Relaxed structures: TaSn2S2Se4

In TaSn2S2Se4, every Sn atom was replaced by Hf, W or Pt. Each began in the structure of TaSn2S2Se4, and the atoms and the lattice relaxed within its symmetry.

TaSn2S2Se4 (P3m1), relaxed in rev-vdW-DF2 (VASP):
{"group": "P3m1", "cell": {"a": 3.683, "c": 18.248}, "sites": [["S", "1b", "1/3", "2/3", 0.4139], ["S", "1c", "2/3", "1/3", 0.9169], ["Se", "1b", "1/3", "2/3", 0.0894], ["Se", "1b", "1/3", "2/3", 0.7543], ["Se", "1c", "2/3", "1/3", 0.2516], ["Se", "1c", "2/3", "1/3", 0.5727], ["Sn", "1a", 0, 0, 0.6635], ["Sn", "1a", 0, 0, 0.9988], ["Ta", "1a", 0, 0, 0.3388]]}

TaHf2S2Se4 (P3m1), relaxed in rev-vdW-DF2 (VASP):
{"group": "P3m1", "cell": {"a": 3.606, "c": 18.211}, "sites": [["Hf", "1a", 0, 0, 0.6652], ["Hf", "1a", 0, 0, 0.9956], ["S", "1b", "1/3", "2/3", 0.4164], ["S", "1c", "2/3", "1/3", 0.9168], ["Se", "1b", "1/3", "2/3", 0.0868], ["Se", "1b", "1/3", "2/3", 0.755], ["Se", "1c", "2/3", "1/3", 0.25], ["Se", "1c", "2/3", "1/3", 0.5752], ["Ta", "1a", 0, 0, 0.3391]]}

TaW2S2Se4 (P3m1), unstable to distortion according to a learned potential, relaxed in rev-vdW-DF2 (VASP):
{"group": "P3m1", "cell": {"a": 3.328, "c": 18.735}, "sites": [["S", "1b", "1/3", "2/3", 0.4225], ["S", "1c", "2/3", "1/3", 0.9125], ["Se", "1b", "1/3", "2/3", 0.0838], ["Se", "1b", "1/3", "2/3", 0.7577], ["Se", "1c", "2/3", "1/3", 0.2474], ["Se", "1c", "2/3", "1/3", 0.5765], ["Ta", "1a", 0, 0, 0.3403], ["W", "1a", 0, 0, 0.6671], ["W", "1a", 0, 0, 0.9921]]}

TaPt2S2Se4 (P3m1), relaxed in r2SCAN+rVV10 (VASP):
{"group": "P3m1", "cell": {"a": 3.597, "c": 17.126}, "sites": [["Pt", "1a", 0, 0, 0.6743], ["Pt", "1a", 0, 0, 0.9877], ["S", "1b", "1/3", "2/3", 0.4212], ["S", "1c", "2/3", "1/3", 0.9163], ["Se", "1b", "1/3", "2/3", 0.0672], ["Se", "1b", "1/3", "2/3", 0.7544], ["Se", "1c", "2/3", "1/3", 0.2456], ["Se", "1c", "2/3", "1/3", 0.5938], ["Ta", "1a", 0, 0, 0.3395]]}

TaPt2S2Se4 (P3m1), relaxed in rev-vdW-DF2 (VASP):
{"group": "P3m1", "cell": {"a": 3.617, "c": 16.592}, "sites": [["Pt", "1a", 0, 0, 0.6784], ["Pt", "1a", 0, 0, 0.9839], ["S", "1b", "1/3", "2/3", 0.424], ["S", "1c", "2/3", "1/3", 0.9103], ["Se", "1b", "1/3", "2/3", 0.0668], ["Se", "1b", "1/3", "2/3", 0.7611], ["Se", "1c", "2/3", "1/3", 0.2418], ["Se", "1c", "2/3", "1/3", 0.5944], ["Ta", "1a", 0, 0, 0.3393]]}

TaPt2S2Se4 (P3m1), held on the lattice of TaSn2S2Se4, relaxed in r2SCAN+rVV10 (VASP):
{"group": "P3m1", "cell": {"a": 3.673, "c": 18.463}, "sites": [["Pt", "1a", 0, 0, 0.675], ["Pt", "1a", 0, 0, 0.9813], ["S", "1b", "1/3", "2/3", 0.4195], ["S", "1c", "2/3", "1/3", 0.9167], ["Se", "1b", "1/3", "2/3", 0.053], ["Se", "1b", "1/3", "2/3", 0.7475], ["Se", "1c", "2/3", "1/3", 0.2595], ["Se", "1c", "2/3", "1/3", 0.6022], ["Ta", "1a", 0, 0, 0.3453]]}

TaPt2S2Se4 (P3m1), held on the lattice of TaSn2S2Se4, relaxed in rev-vdW-DF2 (VASP):
{"group": "P3m1", "cell": {"a": 3.683, "c": 18.249}, "sites": [["Pt", "1a", 0, 0, 0.6794], ["Pt", "1a", 0, 0, 0.9746], ["S", "1b", "1/3", "2/3", 0.4232], ["S", "1c", "2/3", "1/3", 0.909], ["Se", "1b", "1/3", "2/3", 0.0481], ["Se", "1b", "1/3", "2/3", 0.7532], ["Se", "1c", "2/3", "1/3", 0.26], ["Se", "1c", "2/3", "1/3", 0.6048], ["Ta", "1a", 0, 0, 0.3478]]}
